Relaxed structures: Pb5Sn2S7

In Pb5Sn2S7 at 2 GPa, every Pb atom was replaced by Cd or Hg. Each began in the structure of Pb5Sn2S7, and the atoms and the lattice relaxed at 2 GPa within its symmetry.

Pb5Sn2S7 (C2/m), at 2 GPa, relaxed in r2SCAN (VASP):
{"group": "C2/m", "cell": {"a": 13.115, "b": 5.871, "c": 9.276, "beta": 98.14}, "sites": [["Pb", "2a", 0, 0, 0], ["Pb", "4i", 0.0697, 0.5, 0.7123], ["Pb", "4i", 0.2164, 0.5, 0.1436], ["S", "2b", 0, 0.5, 0], ["S", "4i", 0.0691, 0, 0.7085], ["S", "4i", 0.1476, 0.5, 0.4301], ["S", "4i", 0.2138, 0, 0.1494], ["Sn", "4i", 0.144, 0, 0.4294]]}

Pb5Sn2S7 (C2/m), at 2 GPa, relaxed in PBEsol (VASP):
{"group": "C2/m", "cell": {"a": 12.958, "b": 5.801, "c": 9.167, "beta": 98.15}, "sites": [["Pb", "2a", 0, 0, 0], ["Pb", "4i", 0.0694, 0.5, 0.712], ["Pb", "4i", 0.2166, 0.5, 0.1429], ["S", "2b", 0, 0.5, 0], ["S", "4i", 0.0687, 0, 0.7079], ["S", "4i", 0.1475, 0.5, 0.4299], ["S", "4i", 0.2136, 0, 0.1495], ["Sn", "4i", 0.1436, 0, 0.4293]]}

Cd5Sn2S7 (C2/m), at 2 GPa, relaxed in r2SCAN (VASP):
{"group": "C2/m", "cell": {"a": 12.252, "b": 5.595, "c": 8.668, "beta": 98.12}, "sites": [["Cd", "2a", 0, 0, 0], ["Cd", "4i", 0.0744, 0.5, 0.7193], ["Cd", "4i", 0.2107, 0.5, 0.1406], ["S", "2b", 0, 0.5, 0], ["S", "4i", 0.0753, 0, 0.7295], ["S", "4i", 0.1338, 0.5, 0.4211], ["S", "4i", 0.2181, 0, 0.1384], ["Sn", "4i", 0.1411, 0, 0.4244]]}

Cd5Sn2S7 (C2/m), at 2 GPa, relaxed in PBEsol (VASP):
{"group": "C2/m", "cell": {"a": 12.139, "b": 5.522, "c": 8.576, "beta": 98.15}, "sites": [["Cd", "2a", 0, 0, 0], ["Cd", "4i", 0.0747, 0.5, 0.7194], ["Cd", "4i", 0.2105, 0.5, 0.1406], ["S", "2b", 0, 0.5, 0], ["S", "4i", 0.076, 0, 0.7278], ["S", "4i", 0.1353, 0.5, 0.4234], ["S", "4i", 0.2167, 0, 0.1378], ["Sn", "4i", 0.1413, 0, 0.4258]]}

Hg5Sn2S7 (C2/m), at 2 GPa, relaxed in r2SCAN (VASP):
{"group": "C2/m", "cell": {"a": 12.429, "b": 5.48, "c": 8.798, "beta": 97.74}, "sites": [["Hg", "2a", 0, 0, 0], ["Hg", "4i", 0.0747, 0.5, 0.7222], ["Hg", "4i", 0.2116, 0.5, 0.1394], ["S", "2b", 0, 0.5, 0], ["S", "4i", 0.0705, 0, 0.706], ["S", "4i", 0.1458, 0.5, 0.4311], ["S", "4i", 0.2115, 0, 0.142], ["Sn", "4i", 0.1406, 0, 0.425]]}

Hg5Sn2S7 (C2/m), at 2 GPa, relaxed in PBEsol (VASP):
{"group": "C2/m", "cell": {"a": 12.271, "b": 5.444, "c": 8.682, "beta": 97.85}, "sites": [["Hg", "2a", 0, 0, 0], ["Hg", "4i", 0.0749, 0.5, 0.7215], ["Hg", "4i", 0.2113, 0.5, 0.1408], ["S", "2b", 0, 0.5, 0], ["S", "4i", 0.072, 0, 0.7094], ["S", "4i", 0.1446, 0.5, 0.4309], ["S", "4i", 0.2117, 0, 0.1407], ["Sn", "4i", 0.1406, 0, 0.4246]]}
